Relaxed structures: AlB2NSb2

In AlB2NSb2, a fraction x of the Al atoms was replaced by In. Every composition used one cell of 12 atoms with 2 of these sites, and the atoms and the lattice relaxed.

AlB2NSb2 (Cm), relaxed in r2SCAN:
{"group": "Cm", "cell": {"a": 6.12, "b": 3.53, "c": 8.796, "beta": 90.02}, "sites": [["Al", "2a", 0.1667, 0.5, 0.3617], ["B", "2a", 0.333, 0, 0.1271], ["B", "2a", 0.5, 0.5, 0.7645], ["N", "2a", 0.3334, 0, 0.3074], ["Sb", "2a", 0.0001, 0, 0.0201], ["Sb", "2a", 0.1668, 0.5, 0.6692]]}

AlB2NSb2 (Cm), relaxed in PBEsol:
{"group": "Cm", "cell": {"a": 6.102, "b": 3.515, "c": 8.771, "beta": 90.04}, "sites": [["Al", "2a", 0.1668, 0.5, 0.361], ["B", "2a", 0.3327, 0, 0.1278], ["B", "2a", 0.4998, 0.5, 0.7649], ["N", "2a", 0.3336, 0, 0.3072], ["Sb", "2a", 0.0002, 0, 0.0199], ["Sb", "2a", 0.1668, 0.5, 0.6691]]}

AlInB4N2Sb4 (Cm), relaxed in PBEsol:
{"group": "Cm", "cell": {"a": 18.89, "b": 3.566, "c": 6.23, "beta": 109.22}, "sites": [["Al", "2a", 0.1777, 0.5, 0.3429], ["B", "2a", 0.0616, 0.5, 0.8991], ["B", "2a", 0.0629, 0, 0.3864], ["B", "2a", 0.3825, 0.5, 0.8775], ["B", "2a", 0.3852, 0, 0.3903], ["In", "2a", 0.1865, 0, 0.8585], ["N", "2a", 0.147, 0.5, 0.0115], ["N", "2a", 0.1498, 0, 0.4545], ["Sb", "2a", 0.0075, 0, 0.004], ["Sb", "2a", 0.0124, 0.5, 0.513], ["Sb", "2a", 0.3342, 0.5, 0.4995], ["Sb", "2a", 0.3428, 0, 0.0129]]}

InB2NSb2 (Cm), relaxed in r2SCAN:
{"group": "Cm", "cell": {"a": 6.358, "b": 3.664, "c": 9.085, "beta": 90.05}, "sites": [["B", "2a", 0.3328, 0, 0.1194], ["B", "2a", 0.5, 0.5, 0.77], ["In", "2a", 0.1666, 0.5, 0.3687], ["N", "2a", 0.3335, 0, 0.2881], ["Sb", "2a", 0.0003, 0, 0.0197], ["Sb", "2a", 0.1668, 0.5, 0.6842]]}

InB2NSb2 (Cm), relaxed in PBEsol:
{"group": "Cm", "cell": {"a": 6.322, "b": 3.644, "c": 9.056, "beta": 90.04}, "sites": [["B", "2a", 0.3329, 0, 0.1193], ["B", "2a", 0.5, 0.5, 0.7701], ["In", "2a", 0.1666, 0.5, 0.3693], ["N", "2a", 0.3335, 0, 0.2878], ["Sb", "2a", 0.0002, 0, 0.0194], ["Sb", "2a", 0.1668, 0.5, 0.6842]]}
